Relaxed structures: Mg2BeCd3Te6

The amount of Sb in Mg2BeCd3Te6 was varied, by putting it in place of one Te atom (site 3 of 6) in cells of 48 and 12 atoms. In each cell the atoms and the lattice relaxed.

Mg2BeCd3Te6 (P3m1), relaxed in WC (GPAW):
{"group": "P3m1", "cell": {"a": 4.463, "c": 22.107}, "sites": [["Be", "1a", 0, 0, 0.3322], ["Cd", "1a", 0, 0, 0.8322], ["Cd", "1b", "1/3", "2/3", 0.0047], ["Cd", "1c", "2/3", "1/3", 0.6595], ["Mg", "1b", "1/3", "2/3", 0.4887], ["Mg", "1c", "2/3", "1/3", 0.1775], ["Te", "1a", 0, 0, 0.2224], ["Te", "1a", 0, 0, 0.7063], ["Te", "1b", "1/3", "2/3", 0.3623], ["Te", "1b", "1/3", "2/3", 0.8788], ["Te", "1c", "2/3", "1/3", 0.0518], ["Te", "1c", "2/3", "1/3", 0.5335]]}

Mg2BeCd3Te6 (P3m1), relaxed in BEEF-vdW (VASP):
{"group": "P3m1", "cell": {"a": 4.569, "c": 22.607}, "sites": [["Be", "1a", 0, 0, 0.331], ["Cd", "1a", 0, 0, 0.8323], ["Cd", "1b", "1/3", "2/3", 0.007], ["Cd", "1c", "2/3", "1/3", 0.6571], ["Mg", "1b", "1/3", "2/3", 0.4872], ["Mg", "1c", "2/3", "1/3", 0.18], ["Te", "1a", 0, 0, 0.2227], ["Te", "1a", 0, 0, 0.7053], ["Te", "1b", "1/3", "2/3", 0.3619], ["Te", "1b", "1/3", "2/3", 0.8802], ["Te", "1c", "2/3", "1/3", 0.0555], ["Te", "1c", "2/3", "1/3", 0.5299]]}

Mg2BeCd3Te6 (P3m1), relaxed in revTPSS (VASP):
{"group": "P3m1", "cell": {"a": 4.504, "c": 22.334}, "sites": [["Be", "1a", 0, 0, 0.3317], ["Cd", "1a", 0, 0, 0.8321], ["Cd", "1b", "1/3", "2/3", 0.0055], ["Cd", "1c", "2/3", "1/3", 0.6585], ["Mg", "1b", "1/3", "2/3", 0.4881], ["Mg", "1c", "2/3", "1/3", 0.1784], ["Te", "1a", 0, 0, 0.2225], ["Te", "1a", 0, 0, 0.706], ["Te", "1b", "1/3", "2/3", 0.3623], ["Te", "1b", "1/3", "2/3", 0.8795], ["Te", "1c", "2/3", "1/3", 0.0533], ["Te", "1c", "2/3", "1/3", 0.5323]]}

Mg2BeCd3Te6 (P3m1), relaxed in HISS (our DFT code):
{"group": "P3m1", "cell": {"a": 4.491, "c": 22.199}, "sites": [["Be", "1a", 0, 0, 0.3313], ["Cd", "1a", 0, 0, 0.8324], ["Cd", "1b", "1/3", "2/3", 0.0056], ["Cd", "1c", "2/3", "1/3", 0.659], ["Mg", "1b", "1/3", "2/3", 0.4885], ["Mg", "1c", "2/3", "1/3", 0.1783], ["Te", "1a", 0, 0, 0.2221], ["Te", "1a", 0, 0, 0.7059], ["Te", "1b", "1/3", "2/3", 0.3625], ["Te", "1b", "1/3", "2/3", 0.8792], ["Te", "1c", "2/3", "1/3", 0.0529], ["Te", "1c", "2/3", "1/3", 0.5324]]}

Sb substituting for Te (site 3 of 6) in Mg2BeCd3Te6 (P3m1), 4.17% Sb, spin-polarized, relaxed in r2SCAN (our DFT code):
{"group": "P3m1", "cell": {"a": 8.991, "c": 22.419}, "sites": [["Be", "1c", "2/3", "1/3", 0.3298], ["Be", "3d", 0.1668, 0.3337, 0.3308], ["Cd", "1a", 0, 0, 0.6542], ["Cd", "1b", "1/3", "2/3", 0.006], ["Cd", "1c", "2/3", "1/3", 0.8318], ["Cd", "3d", 0.0022, 0.5011, 0.6595], ["Cd", "3d", 0.1669, 0.3338, 0.8327], ["Cd", "3d", 0.3333, 0.1667, 0.0057], ["Mg", "1a", 0, 0, 0.1784], ["Mg", "1b", "1/3", "2/3", 0.4881], ["Mg", "3d", 0.0003, 0.5001, 0.1781], ["Mg", "3d", 0.3343, 0.1672, 0.4866], ["Sb", "1a", 0, 0, 0.5327], ["Te", "1a", 0, 0, 0.0539], ["Te", "1b", "1/3", "2/3", 0.3627], ["Te", "1b", "1/3", "2/3", 0.8806], ["Te", "1c", "2/3", "1/3", 0.2212], ["Te", "1c", "2/3", "1/3", 0.7061], ["Te", "3d", 0.0006, 0.5003, 0.5332], ["Te", "3d", 0.1655, 0.331, 0.7073], ["Te", "3d", 0.1668, 0.3336, 0.222], ["Te", "3d", 0.3337, 0.1669, 0.8801], ["Te", "3d", 0.3348, 0.1674, 0.3616], ["Te", "3d", 0.5, 0.0001, 0.0538]]}

Sb substituting for Te (site 3 of 6) in Mg2BeCd3Te6 (P3m1), 4.17% Sb, spin-polarized, relaxed in PBEsol (VASP):
{"group": "P3m1", "cell": {"a": 8.913, "c": 22.267}, "sites": [["Be", "1c", "2/3", "1/3", 0.3305], ["Be", "3d", 0.1668, 0.3335, 0.3318], ["Cd", "1a", 0, 0, 0.6541], ["Cd", "1b", "1/3", "2/3", 0.0053], ["Cd", "1c", "2/3", "1/3", 0.8319], ["Cd", "3d", 0.0021, 0.5011, 0.6599], ["Cd", "3d", 0.1668, 0.3336, 0.8325], ["Cd", "3d", 0.3333, 0.1666, 0.0052], ["Mg", "1a", 0, 0, 0.178], ["Mg", "1b", "1/3", "2/3", 0.4882], ["Mg", "3d", 0.0005, 0.5002, 0.1776], ["Mg", "3d", 0.334, 0.167, 0.4866], ["Sb", "1a", 0, 0, 0.5329], ["Te", "1a", 0, 0, 0.0531], ["Te", "1b", "1/3", "2/3", 0.3623], ["Te", "1b", "1/3", "2/3", 0.8801], ["Te", "1c", "2/3", "1/3", 0.2216], ["Te", "1c", "2/3", "1/3", 0.7065], ["Te", "3d", 0, 0.5, 0.0529], ["Te", "3d", 0.0003, 0.5002, 0.5342], ["Te", "3d", 0.1652, 0.3305, 0.7075], ["Te", "3d", 0.1668, 0.3336, 0.2228], ["Te", "3d", 0.3336, 0.1668, 0.8799], ["Te", "3d", 0.335, 0.1675, 0.361]]}

Sb substituting for Te (site 3 of 6) in Mg2BeCd3Te6 (P3m1), 4.17% Sb, spin-polarized, relaxed in BEEF-vdW (VASP):
{"group": "P3m1", "cell": {"a": 9.115, "c": 22.717}, "sites": [["Be", "1c", "2/3", "1/3", 0.3296], ["Be", "3d", 0.167, 0.3339, 0.3306], ["Cd", "1a", 0, 0, 0.6517], ["Cd", "1b", "1/3", "2/3", 0.0074], ["Cd", "1c", "2/3", "1/3", 0.8319], ["Cd", "3d", 0.0026, 0.5013, 0.6583], ["Cd", "3d", 0.1669, 0.3338, 0.8327], ["Cd", "3d", 0.3333, 0.1667, 0.007], ["Mg", "1a", 0, 0, 0.1798], ["Mg", "1b", "1/3", "2/3", 0.4871], ["Mg", "3d", 0.0002, 0.5001, 0.1796], ["Mg", "3d", 0.3349, 0.1675, 0.4855], ["Sb", "1a", 0, 0, 0.53], ["Te", "1a", 0, 0, 0.0558], ["Te", "1b", "1/3", "2/3", 0.3621], ["Te", "1b", "1/3", "2/3", 0.8814], ["Te", "1c", "2/3", "1/3", 0.2218], ["Te", "1c", "2/3", "1/3", 0.7055], ["Te", "3d", 0.0007, 0.5003, 0.5313], ["Te", "3d", 0.1652, 0.3303, 0.7068], ["Te", "3d", 0.1668, 0.3336, 0.2227], ["Te", "3d", 0.3337, 0.1669, 0.8809], ["Te", "3d", 0.335, 0.1675, 0.3609], ["Te", "3d", 0.5, 0.0001, 0.0557]]}

Sb substituting for Te (site 3 of 6) in Mg2BeCd3Te6 (P3m1), 16.7% Sb, spin-polarized, relaxed in r2SCAN (our DFT code):
12
Lattice="4.4458 0 0 -2.2229 -3.8501 0 0 0 -22.8269" pbc="T T T"
Te 0 0 -20.147
Cd 2.223 -1.283 -19.02
Te 2.223 -1.283 -16.227
Cd 0 -2.567 -15.044
Sb 0 -2.567 -12.276
Mg 0 0 -10.998
Te 0 0 -8.199
Be 2.223 -1.283 -7.484
Te 2.223 -1.283 -5.048
Mg 0 -2.567 -4.028
Te 0 -2.567 -1.247
Cd 0 0 -0.123

Sb substituting for Te (site 3 of 6) in Mg2BeCd3Te6 (P3m1), 16.7% Sb, spin-polarized, relaxed in PBEsol (VASP):
12
Lattice="4.4027 0 0 -2.2014 -3.8129 0 0 0 -22.7083" pbc="T T T"
Te 0 0 -20.036
Cd 2.201 -1.271 -18.917
Te 2.201 -1.271 -16.148
Cd 0 -2.542 -14.98
Sb 0 -2.542 -12.237
Mg 0 0 -10.938
Te 0 0 -8.143
Be 2.201 -1.271 -7.463
Te 2.201 -1.271 -5.037
Mg 0 -2.542 -3.994
Te 0 -2.542 -1.22
Cd 0 0 -0.105

Sb substituting for Te (site 3 of 6) in Mg2BeCd3Te6 (P3m1), 16.7% Sb, spin-polarized, relaxed in WC (GPAW):
12
Lattice="4.3944 0 0 -2.1972 -3.8057 0 0 0 -22.6673" pbc="T T T"
Te 0 0 -19.993
Cd 2.197 -1.269 -18.883
Te 2.197 -1.269 -16.122
Cd 0 -2.537 -14.964
Sb 0 -2.537 -12.229
Mg 0 0 -10.928
Te 0 0 -8.134
Be 2.197 -1.269 -7.452
Te 2.197 -1.269 -5.026
Mg 0 -2.537 -3.975
Te 0 -2.537 -1.201
Cd 0 0 -0.095

Sb substituting for Te (site 3 of 6) in Mg2BeCd3Te6 (P3m1), 16.7% Sb, spin-polarized, relaxed in BEEF-vdW (VASP):
12
Lattice="4.5098 0 0 -2.2549 -3.9056 0 0 0 -23.1261" pbc="T T T"
Te 0 0 -20.429
Cd 2.255 -1.302 -19.272
Te 2.255 -1.302 -16.427
Cd 0 -2.604 -15.21
Sb 0 -2.604 -12.39
Mg 0 0 -11.113
Te 0 0 -8.288
Be 2.255 -1.302 -7.576
Te 2.255 -1.302 -5.127
Mg 0 -2.604 -4.115
Te 0 -2.604 -1.307
Cd 0 0 -0.157

Sb substituting for Te (site 3 of 6) in Mg2BeCd3Te6 (P3m1), 16.7% Sb, spin-polarized, relaxed in revTPSS (VASP):
12
Lattice="4.4321 0 0 -2.2161 -3.8383 0 0 0 -22.8937" pbc="T T T"
Te 0 0 -20.208
Cd 2.216 -1.279 -19.067
Te 2.216 -1.279 -16.276
Cd 0 -2.559 -15.082
Sb 0 -2.559 -12.323
Mg 0 0 -11.023
Te 0 0 -8.217
Be 2.216 -1.279 -7.519
Te 2.216 -1.279 -5.079
Mg 0 -2.559 -4.036
Te 0 -2.559 -1.248
Cd 0 0 -0.114
